Computed properties of AlSbTe3 (R3m)

This crystal was built from InSbTe3 (R3m; itself made from Sb2Te3 by substitution) by replacing In by Al.

Method
VASP relaxed the cell in PBE+D3(BJ), with PBE PAW potentials (Al, Sb, Te), a 450 eV cutoff, Gaussian smearing of 0.1 eV.

Computing times, on virtual CPUs of a shared server
Method | k-points | One run
PBE+D3(BJ) (VASP) | 10×10×10 | 1.7 min on 1 CPU
r2SCAN+rVV10 (VASP) | 10×10×10 | 12 min on 1 CPU
One run is the wall time to compute the 5-atom cell from scratch, at fixed geometry with those k-points, plus any analysis of its bands, orbitals and charges, which differs between methods.

The density of states is a broadened average over interpolated bands, and can be 20% or more from the value at the Fermi level itself. The orbitals' densities at the program's own Fermi level add up to more than the PBE+D3(BJ) density of states. Two such values in three are over 10% too low, and some by half.

Structure
The crystal is trigonal (R3m). Its primitive cell in extended XYZ format, in Å:
5
Lattice="4.101 0 0 -2.0505 -3.5515 0 0 2.3677 -9.8466" pbc="T T T"
Al 2.05 1.184 -7.913
Sb 0 -2.368 -1.881
Te 0 0 -6.504
Te 2.05 -1.184 -3.645
Te 2.05 -1.184 -9.596

Properties
Property | PBE+D3(BJ)
Formation energy (eV/atom) | −0.227
Volume per atom (Å³) | 28.68
Density of states at E_F (states/eV per atom) | 0.09

It has no band gap in PBE+D3(BJ).